CuZn5O6 (Cm)

This crystal was derived from MgZn5O6 (Cm; itself made from ZnO by substitution) by replacing Mg by Cu.

How was it computed?
VASP relaxed the cell in PBE, with PBE PAW potentials (O, Cu, Zn), a 520 eV cutoff, Gaussian smearing of 0.1 eV. A copy was also relaxed with the machine-learned potential MACE-MPA-0.

Computing times, on virtual CPUs of a shared server
Method | k-points | One run
PBE (VASP) | 9×9×4 | 3.1 min on 16 CPUs
MACE-MPA-0 | n/a | under 1 s on 1 CPU
One run is the wall time to compute the 12-atom cell from scratch, at fixed geometry with those k-points, plus any analysis of its bands, orbitals and charges, which differs between methods.

PBE often misses the gap of magnetic compounds like this one. The spins were started parallel, and another order may lie lower.

Where are the atoms?
{"space_group": "Cm (No. 8)", "abc_angstrom": [12.046, 3.282, 7.752], "angles": [90, 104.94, 90], "sites": [["O", "2a", 0.263, 0, 0.4063], ["O", "2a", 0.9853, 0, 0.3491], ["O", "2a", 0.9286, 0, 0.7376], ["O", "2a", 0.6504, 0, 0.6819], ["O", "2a", 0.5961, 0, 0.0715], ["O", "2a", 0.3182, 0, 0.017], ["Cu", "2a", 0.7762, 0, 0.5498], ["Zn", "2a", 0.3899, 0, 0.2799], ["Zn", "2a", 0.1108, 0, 0.2227], ["Zn", "2a", 0.0554, 0, 0.6135], ["Zn", "2a", 0.7223, 0, 0.9436], ["Zn", "2a", 0.4433, 0, 0.8876]]}

What is known of its stability?
At 0 K, MACE-MPA-0 finds no imaginary vibration in a supercell of 24 atoms.

What does the calculation predict?
Property | PBE | MACE-MPA-0
Formation energy (eV/atom) | −1.242 | −1.382
Spin moment per atom (μB) | 0.08 | n/a
Volume per atom (Å³) | 12.34 | 12.35
Bulk modulus (GPa) | n/a | 127

It has no band gap in PBE, and the states at the Fermi level are mainly Cu d and O p. In Quantum ESPRESSO, PBE converged to another spin state.